Relaxed structures: Ba2ScVN4

Biaxial strain was applied to Ba2ScVN4 in the (100) plane. Positive strain is tensile. The atoms and the rest of the lattice relaxed, so that the only stress is the imposed one.

Ba2ScVN4 (P4mm), -1.2% biaxial strain in the (100) plane, relaxed in PBE (VASP):
{"group": "Pmm2", "cell": {"a": 3.953, "b": 4.053, "c": 8.209}, "sites": [["Ba", "1a", 0, 0, 0.8457], ["Ba", "1d", 0.5, 0.5, 0.1817], ["N", "1a", 0, 0, 0.2059], ["N", "1b", 0, 0.5, 0.4681], ["N", "1c", 0.5, 0, 0.477], ["N", "1d", 0.5, 0.5, 0.8282], ["Sc", "1d", 0.5, 0.5, 0.5795], ["V", "1a", 0, 0, 0.4139]]}

Ba2ScVN4 (P4mm), -2.4% biaxial strain in the (100) plane, relaxed in PBE (VASP):
{"group": "Pmm2", "cell": {"a": 3.905, "b": 4.104, "c": 8.109}, "sites": [["Ba", "1a", 0, 0, 0.8435], ["Ba", "1d", 0.5, 0.5, 0.1791], ["N", "1a", 0, 0, 0.2043], ["N", "1b", 0, 0.5, 0.465], ["N", "1c", 0.5, 0, 0.4828], ["N", "1d", 0.5, 0.5, 0.8312], ["Sc", "1d", 0.5, 0.5, 0.5798], ["V", "1a", 0, 0, 0.4142]]}

Ba2ScVN4 (P4mm), -3.6% biaxial strain in the (100) plane, relaxed in PBE (VASP):
{"group": "Pmm2", "cell": {"a": 3.857, "b": 4.154, "c": 8.009}, "sites": [["Ba", "1a", 0, 0, 0.8417], ["Ba", "1d", 0.5, 0.5, 0.1771], ["N", "1a", 0, 0, 0.2026], ["N", "1b", 0, 0.5, 0.462], ["N", "1c", 0.5, 0, 0.4884], ["N", "1d", 0.5, 0.5, 0.8336], ["Sc", "1d", 0.5, 0.5, 0.58], ["V", "1a", 0, 0, 0.4145]]}

Ba2ScVN4 (P4mm), -3.6% biaxial strain in the (100) plane, other dimensions held, relaxed in PBE (VASP):
{"group": "Pmm2", "cell": {"a": 3.857, "b": 4.001, "c": 8.009}, "sites": [["Ba", "1a", 0, 0, 0.8449], ["Ba", "1d", 0.5, 0.5, 0.1777], ["N", "1a", 0, 0, 0.2015], ["N", "1b", 0, 0.5, 0.4661], ["N", "1c", 0.5, 0, 0.4814], ["N", "1d", 0.5, 0.5, 0.8335], ["Sc", "1d", 0.5, 0.5, 0.5808], ["V", "1a", 0, 0, 0.414]]}
